Relaxed structures: Cd3HgS3Se

In Cd3HgS3Se, one Hg atom in 4 was replaced by Ga, In or Au. All runs used one cell of 32 atoms, in which the atoms and the lattice relaxed.

Cd3HgS3Se (Cm), relaxed in r2SCAN:
{"group": "Cm", "cell": {"a": 15.543, "b": 4.217, "c": 7.29, "beta": 117.91}, "sites": [["Cd", "2a", 0.0059, 0, 0.3378], ["Cd", "2a", 0.2432, 0, 0.9029], ["Cd", "2a", 0.4999, 0, 0.8351], ["Hg", "2a", 0.2504, 0.5, 0.4234], ["S", "2a", 0.0582, 0, 0.7261], ["S", "2a", 0.0625, 0.5, 0.2288], ["S", "2a", 0.313, 0, 0.6495], ["Se", "2a", 0.3129, 0.5, 0.1425]]}

Cd3HgS3Se (Cm), relaxed in PBEsol:
{"group": "Cm", "cell": {"a": 15.41, "b": 4.178, "c": 7.225, "beta": 117.91}, "sites": [["Cd", "2a", 0.0001, 0.5, 0.8353], ["Cd", "2a", 0.0057, 0, 0.3375], ["Cd", "2a", 0.2431, 0, 0.9022], ["Hg", "2a", 0.2503, 0.5, 0.4241], ["S", "2a", 0.0582, 0, 0.7259], ["S", "2a", 0.0627, 0.5, 0.229], ["S", "2a", 0.3132, 0, 0.6494], ["Se", "2a", 0.3128, 0.5, 0.1426]]}

Ga substituting for Hg in Cd3HgS3Se (Cm), 1 in 4, relaxed in r2SCAN:
32
Lattice="3.382 -4.255 -6.3776 3.382 4.255 -6.3776 12.0309 4.255 6.4336" pbc="T T T"
Ga 8.661 0 -9.063
Cd 12.096 2.142 -8.499
Se 6.885 0 -7.348
Cd 7.016 -2.204 -5.788
Cd 7.016 2.204 -5.788
Cd 14.63 4.255 -5.748
Cd 2.82 -2.17 -5.287
Cd 10.494 0 -5.295
Cd 2.82 2.17 -5.287
Cd 10.541 4.255 -5.261
S 9.255 2.13 -4.608
S 16.913 4.255 -4.595
S 5.107 -2.375 -4.028
S 5.107 2.375 -4.028
S 12.775 4.255 -4.036
Hg 5.387 0 -2.948
Hg 12.985 2.109 -2.644
Hg 12.985 6.401 -2.644
Cd 8.714 2.113 -2.121
Cd 16.474 4.255 -2.094
S 7.319 4.255 -1.544
S 7.524 0 -1.403
S 15.263 2.132 -1.374
S 15.263 6.378 -1.374
Se 3.451 0 -0.999
Se 11.029 2.16 -0.844
Se 11.029 6.35 -0.844
Cd 11.375 4.255 0.703
S 5.873 2.125 1.77
S 13.656 4.255 1.813
S 9.378 4.255 2.279
Cd 13.102 4.255 4.317

Ga substituting for Hg in Cd3HgS3Se (Cm), 1 in 4, relaxed in PBEsol:
32
Lattice="3.3761 -4.188 -6.3486 3.3761 4.188 -6.3486 11.9814 4.188 6.3892" pbc="T T T"
Ga 8.64 0 -9.043
Cd 12.083 2.09 -8.487
Se 6.854 0 -7.331
Cd 6.993 -2.121 -5.729
Cd 6.993 2.121 -5.729
Cd 14.613 4.188 -5.736
Cd 2.834 -2.128 -5.272
Cd 10.489 0 -5.296
Cd 2.834 2.128 -5.272
Cd 10.523 4.188 -5.263
S 9.236 2.096 -4.607
S 16.875 4.188 -4.59
S 12.744 4.188 -4.066
S 5.095 -2.25 -4.004
S 5.095 2.25 -4.004
Hg 5.293 0 -2.692
Hg 12.947 2.08 -2.659
Hg 12.947 6.296 -2.659
Cd 8.707 2.098 -2.139
Cd 16.421 4.188 -2.112
S 7.312 4.188 -1.545
S 7.508 0 -1.424
S 15.189 2.107 -1.388
S 15.189 6.269 -1.388
Se 3.341 0 -0.921
Se 11.004 2.121 -0.88
Se 11.004 6.256 -0.88
Cd 11.337 4.188 0.671
S 5.86 2.092 1.742
S 13.597 4.188 1.786
S 9.358 4.188 2.233
Cd 12.999 4.188 4.244

In substituting for Hg in Cd3HgS3Se (Cm), 1 in 4, relaxed in r2SCAN:
32
Lattice="3.4243 -4.2355 -6.4429 3.4243 4.2355 -6.4429 12.1758 4.2355 6.4966" pbc="T T T"
In 8.755 0 -9.171
Cd 12.324 2.129 -8.595
Se 6.846 0 -7.361
Cd 7.11 -2.147 -5.796
Cd 7.11 2.147 -5.796
Cd 14.869 4.235 -5.795
Cd 10.664 0 -5.338
Cd 10.697 4.235 -5.333
S 9.377 2.122 -4.665
S 17.158 4.235 -4.635
S 5.134 -2.157 -4.147
S 5.134 2.157 -4.147
S 12.949 4.235 -4.139
Hg 13.153 2.109 -2.705
Hg 13.153 6.362 -2.705
Hg 5.386 0 -2.644
Cd 8.9 2.107 -2.152
Cd 16.629 4.235 -2.141
S 7.547 4.235 -1.499
S 7.647 0 -1.434
S 15.419 2.12 -1.415
S 15.419 6.351 -1.415
Se 3.38 0 -0.91
Se 11.211 2.129 -0.881
Se 11.211 6.342 -0.881
Cd 11.48 4.235 0.672
Cd 15.006 2.11 1.106
Cd 15.006 6.361 1.106
S 5.953 2.113 1.778
S 13.762 4.235 1.818
S 9.507 4.235 2.275
Cd 13.217 4.235 4.314

In substituting for Hg in Cd3HgS3Se (Cm), 1 in 4, relaxed in PBEsol:
32
Lattice="3.3955 -4.1937 -6.3863 3.3955 4.1937 -6.3863 12.0735 4.1937 6.4396" pbc="T T T"
In 8.681 0 -9.091
Cd 12.218 2.107 -8.519
Se 6.776 0 -7.287
Cd 7.056 -2.125 -5.74
Cd 7.056 2.125 -5.74
Cd 14.748 4.194 -5.741
Cd 10.576 0 -5.292
Cd 10.606 4.194 -5.289
S 9.303 2.102 -4.621
S 17.017 4.194 -4.594
S 5.089 -2.115 -4.118
S 5.089 2.115 -4.118
S 12.84 4.194 -4.103
Hg 13.044 2.09 -2.681
Hg 13.044 6.297 -2.681
Hg 5.337 0 -2.622
Cd 8.822 2.086 -2.132
Cd 16.492 4.194 -2.122
S 7.497 4.194 -1.476
S 7.573 0 -1.425
S 15.282 2.098 -1.407
S 15.282 6.289 -1.407
Se 3.351 0 -0.903
Se 11.119 2.107 -0.876
Se 11.119 6.28 -0.876
Cd 11.381 4.194 0.669
Cd 14.881 2.091 1.095
Cd 14.881 6.296 1.095
S 5.907 2.092 1.765
S 13.644 4.194 1.802
S 9.429 4.194 2.26
Cd 13.105 4.194 4.274

Au substituting for Hg in Cd3HgS3Se (Cm), 1 in 4, spin-polarized, relaxed in r2SCAN:
32
Lattice="3.3883 -4.187 -6.4222 3.3883 4.187 -6.4222 12.1174 4.187 6.5125" pbc="T T T"
Au 8.803 0 -9.25
Cd 12.164 2.066 -8.511
Se 6.9 0 -7.413
Cd 7.044 -2.072 -5.787
Cd 7.044 2.072 -5.787
Cd 14.786 4.187 -5.723
Cd 2.835 -2.097 -5.37
Cd 2.835 2.097 -5.37
Cd 10.58 0 -5.288
Cd 10.554 4.187 -5.309
S 9.279 2.093 -4.589
S 17.052 4.187 -4.582
S 5.094 -2.143 -4.145
S 5.094 2.143 -4.145
S 12.828 4.187 -4.114
Hg 5.309 0 -2.742
Hg 13.066 2.106 -2.639
Hg 13.066 6.268 -2.639
Cd 8.775 2.121 -2.088
Cd 16.636 4.187 -2.065
S 7.523 0 -1.42
S 15.322 2.109 -1.386
S 7.477 4.187 -1.396
S 15.322 6.265 -1.386
Se 3.388 0 -0.908
Se 11.12 2.096 -0.851
Se 11.12 6.278 -0.851
Cd 11.403 4.187 0.705
S 5.89 2.094 1.833
S 13.673 4.187 1.846
S 9.459 4.187 2.333
Cd 13.174 4.187 4.344

Au substituting for Hg in Cd3HgS3Se (Cm), 1 in 4, spin-polarized, relaxed in PBEsol:
32
Lattice="3.3565 -4.1524 -6.3546 3.3565 4.1524 -6.3546 12.0128 4.1524 6.4487" pbc="T T T"
Au 8.698 0 -9.137
Cd 12.057 2.05 -8.418
Se 6.836 0 -7.332
Cd 6.975 -2.052 -5.715
Cd 6.975 2.052 -5.715
Cd 14.66 4.152 -5.654
Cd 2.814 -2.079 -5.31
Cd 2.814 2.079 -5.31
Cd 10.458 4.152 -5.256
Cd 10.488 0 -5.248
S 9.2 2.073 -4.544
S 16.907 4.152 -4.525
S 5.046 -2.13 -4.089
S 5.046 2.13 -4.089
S 12.712 4.152 -4.068
Hg 5.26 0 -2.722
Hg 12.954 2.087 -2.616
Hg 12.954 6.218 -2.616
Cd 8.701 2.103 -2.064
Cd 16.486 4.152 -2.032
S 7.456 0 -1.41
S 15.183 2.09 -1.368
S 7.403 4.152 -1.402
S 15.183 6.215 -1.368
Se 3.361 0 -0.894
Se 11.025 2.077 -0.839
Se 11.025 6.227 -0.839
Cd 11.307 4.152 0.702
S 5.843 2.079 1.811
S 13.556 4.152 1.833
S 9.373 4.152 2.308
Cd 13.061 4.152 4.308
